Relaxed structures: NiCo2O4

In NiCo2O4, one Ni atom in 4 was replaced by Al, Pt or Au. All runs used one cell of 28 atoms, in which the atoms and the lattice relaxed.

NiCo2O4 (I41/amd), spin-polarized, relaxed in PBEsol:
{"group": "I4_1/amd", "origin": 2, "cell": {"a": 5.635, "c": 7.971}, "sites": [["Co", "8c", 0, 0, 0], ["Ni", "4b", 0, 0.25, 0.375], ["O", "16h", 0, 0.0256, 0.7628]]}

Al substituting for Ni in NiCo2O4 (I41/amd), 1 in 4, spin-polarized, relaxed in PBEsol:
{"group": "P-4m2", "cell": {"a": 5.626, "c": 7.97}, "sites": [["Al", "1c", 0.5, 0.5, 0.5], ["Co", "4j", 0, 0.2471, 0.3767], ["Co", "4k", 0.2509, 0.5, 0.1249], ["Ni", "1a", 0, 0, 0], ["Ni", "2g", 0, 0.5, 0.7541], ["O", "4j", 0, 0.2232, 0.6142], ["O", "4j", 0, 0.2759, 0.1407], ["O", "4k", 0.2369, 0.5, 0.3704], ["O", "4k", 0.2747, 0.5, 0.8902]]}

Pt substituting for Ni in NiCo2O4 (I41/amd), 1 in 4, spin-polarized, relaxed in PBEsol:
{"group": "P-4m2", "cell": {"a": 5.647, "c": 8.136}, "sites": [["Co", "4j", 0, 0.2477, 0.3711], ["Co", "4k", 0.2486, 0.5, 0.1202], ["Ni", "1a", 0, 0, 0], ["Ni", "2g", 0, 0.5, 0.7449], ["O", "4j", 0, 0.2259, 0.6074], ["O", "4j", 0, 0.2733, 0.1351], ["O", "4k", 0.2155, 0.5, 0.3468], ["O", "4k", 0.2749, 0.5, 0.8873], ["Pt", "1c", 0.5, 0.5, 0.5]]}

Au substituting for Ni in NiCo2O4 (I41/amd), 1 in 4, spin-polarized, relaxed in PBEsol:
{"group": "P-4m2", "cell": {"a": 5.688, "c": 8.091}, "sites": [["Au", "1c", 0.5, 0.5, 0.5], ["Co", "4j", 0, 0.2474, 0.3694], ["Co", "4k", 0.2477, 0.5, 0.1192], ["Ni", "1a", 0, 0, 0], ["Ni", "2g", 0, 0.5, 0.7458], ["O", "4j", 0, 0.2252, 0.6078], ["O", "4j", 0, 0.2749, 0.1316], ["O", "4k", 0.2065, 0.5, 0.3452], ["O", "4k", 0.2775, 0.5, 0.8856]]}
